Relaxed structures: TaGeSi

Biaxial strain was applied to TaGeSi in the (001) plane. Positive strain is tensile. The atoms and the rest of the lattice relaxed, so that the only stress is the imposed one.

TaGeSi (I4mm), -0.75% biaxial strain in the (001) plane, relaxed in PBE (VASP):
{"group": "I4mm", "cell": {"a": 3.318, "c": 8.409}, "sites": [["Ge", "2a", 0, 0, 0.3325], ["Si", "2a", 0, 0, 0.6644], ["Ta", "2a", 0, 0, 0.0031]]}

TaGeSi (I4mm), +0.75% biaxial strain in the (001) plane, relaxed in PBE (VASP):
{"group": "I4mm", "cell": {"a": 3.369, "c": 8.351}, "sites": [["Ge", "2a", 0, 0, 0.3336], ["Si", "2a", 0, 0, 0.6635], ["Ta", "2a", 0, 0, 0.0029]]}

TaGeSi (I4mm), +1.5% biaxial strain in the (001) plane, relaxed in PBE (VASP):
{"group": "I4mm", "cell": {"a": 3.394, "c": 8.323}, "sites": [["Ge", "2a", 0, 0, 0.3342], ["Si", "2a", 0, 0, 0.663], ["Ta", "2a", 0, 0, 0.0028]]}

TaGeSi (I4mm), +1.5% biaxial strain in the (001) plane, other dimensions held, relaxed in PBE (VASP):
{"group": "I4mm", "cell": {"a": 3.394, "c": 8.379}, "sites": [["Ge", "2a", 0, 0, 0.3341], ["Si", "2a", 0, 0, 0.6628], ["Ta", "2a", 0, 0, 0.003]]}
